Relaxed structures: TiC

Hydrostatic pressure was applied to TiC. The atoms and the lattice relaxed at each pressure.

TiC (Fm-3m), at 2.5 GPa, relaxed in r2SCAN (VASP):
{"group": "Fm-3m", "cell": {"a": 4.319}, "sites": [["C", "4b", 0, 0, 0.5], ["Ti", "4a", 0, 0, 0]]}

TiC (Fm-3m), at 2.5 GPa, relaxed in rSCAN (GPAW):
{"group": "Fm-3m", "cell": {"a": 4.309}, "sites": [["C", "4b", 0, 0, 0.5], ["Ti", "4a", 0, 0, 0]]}

TiC (Fm-3m), at 5 GPa, relaxed in r2SCAN (VASP):
{"group": "Fm-3m", "cell": {"a": 4.306}, "sites": [["C", "4b", 0, 0, 0.5], ["Ti", "4a", 0, 0, 0]]}

TiC (Fm-3m), at 5 GPa, relaxed in rSCAN (GPAW):
{"group": "Fm-3m", "cell": {"a": 4.297}, "sites": [["C", "4b", 0, 0, 0.5], ["Ti", "4a", 0, 0, 0]]}

TiC (Fm-3m), at 10 GPa, relaxed in r2SCAN (VASP):
{"group": "Fm-3m", "cell": {"a": 4.282}, "sites": [["C", "4b", 0, 0, 0.5], ["Ti", "4a", 0, 0, 0]]}

TiC (Fm-3m), at 10 GPa, relaxed in PBEsol (GPAW):
{"group": "Fm-3m", "cell": {"a": 4.248}, "sites": [["C", "4b", 0, 0, 0.5], ["Ti", "4a", 0, 0, 0]]}

TiC (Fm-3m), at 10 GPa, relaxed in rSCAN (GPAW):
{"group": "Fm-3m", "cell": {"a": 4.273}, "sites": [["C", "4b", 0, 0, 0.5], ["Ti", "4a", 0, 0, 0]]}
